Relaxed structures: Nb2O5

In Nb2O5, every Nb atom was replaced by V or Ta. Each began in the structure of Nb2O5, and the atoms and the lattice relaxed within its symmetry.

Ta2O5 (C2/c), relaxed in PBE (VASP):
{"group": "C2/c", "cell": {"a": 12.943, "b": 4.928, "c": 5.595, "beta": 103.12}, "sites": [["O", "4e", 0, 0.1092, 0.75], ["O", "8f", 0.1119, 0.4496, 0.4836], ["O", "8f", 0.2046, 0.0685, 0.1276], ["Ta", "8f", 0.1411, 0.2465, 0.7698]]}
